Tetragonal TaFe2Pt from first principles

The starting structure is a calculated one from the Alexandria database (agm004171856).

PBEsol: plane-wave DFT (our DFT code), gave the structure
HSE06: hybrid DFT (our DFT code), at the PBEsol geometry
MACE-MPA-0: machine-learned potential, relaxed for itself
r2SCAN: meta-GGA DFT (VASP), at the PBEsol geometry

Computing times, on virtual CPUs of a shared AMD EPYC server
Method | k-points | One run
PBEsol (our DFT code) | 15×15×15 | 2.5 min on 1 CPU
r2SCAN (VASP) | 15×15×15 | not given
TASK (VASP) | 15×15×15 | not given
HSE06 (our DFT code) | 14×14×14 | 74 s on 16 CPUs
HSEsol (our DFT code) | 14×14×14 | 81 s on 16 CPUs
MACE-MPA-0 | n/a | under 1 s on 1 CPU
PBEsol+DMFT (w2dynamics) | 10×10×10 | not given
One run is the wall time to compute the 4-atom cell from scratch, at fixed geometry with those k-points, plus any analysis of its bands, orbitals and charges, which differs between methods. DMFT's k-points and times are for primitive cells, which can have fewer atoms, and one run covers its bands and all the iterations of its loop.

HSE06 tends to make a metal's bands too wide and its moments too large, so a GGA is often nearer to measurement. The density of states is a broadened average over interpolated bands, and can be 20% or more from the value at the Fermi level itself. Bulk TaFe2Pt was computed with parallel spins. At its relaxed geometry under PBEsol, one antiparallel start ends about 75 meV per magnetic atom higher, and no other order was tried.

data_TaFe2Pt
_symmetry_space_group_name_H-M 'I-4m2'
_symmetry_Int_Tables_number 119
_cell_length_a 3.72
_cell_length_b 3.72
_cell_length_c 7.794
_cell_angle_alpha 90
_cell_angle_beta 90
_cell_angle_gamma 90
loop_
_atom_site_label
_atom_site_fract_x
_atom_site_fract_y
_atom_site_fract_z
Fe1 0 0 0.5
Fe2 0.5 0 0.25
Ta1 0 0 0
Pt1 0 0.5 0.25

At 0 K, PBEsol finds no imaginary vibration at the zone centre.

Property | PBEsol | HSE06 | MACE-MPA-0 | r2SCAN
Formation energy (eV/atom) | −0.318 | n/a | −0.306 | n/a
Spin moment per atom (μB) | 0.89 | 1.13 | n/a | 1.02
Volume per atom (Å³) | 13.48 | n/a | 14.22 | n/a
Bulk modulus (GPa) | 236 | n/a | 211 | n/a
Density of states at E_F (states/eV per atom) | 0.83 | 0.35 | n/a | 0.61
Shear modulus (GPa) | 78 | n/a | 75 | n/a

It has no band gap in PBEsol, and the states at the Fermi level are mainly Fe d. It has none in HSE06 or HSEsol either. The force field EAM disagrees on the shear modulus, giving 48 GPa. Dynamical mean-field theory (PBEsol+DMFT in w2dynamics; U = 6.6 eV and J = 0.82 eV on Fe d) describes the paramagnet at 600 K. Such results depend on U and J. The paramagnet is a metal whose quasiparticles are damped, so its mass enhancement is rough. It has a mass enhancement of 2.8 and unscreened d moments of up to 1.3 μB.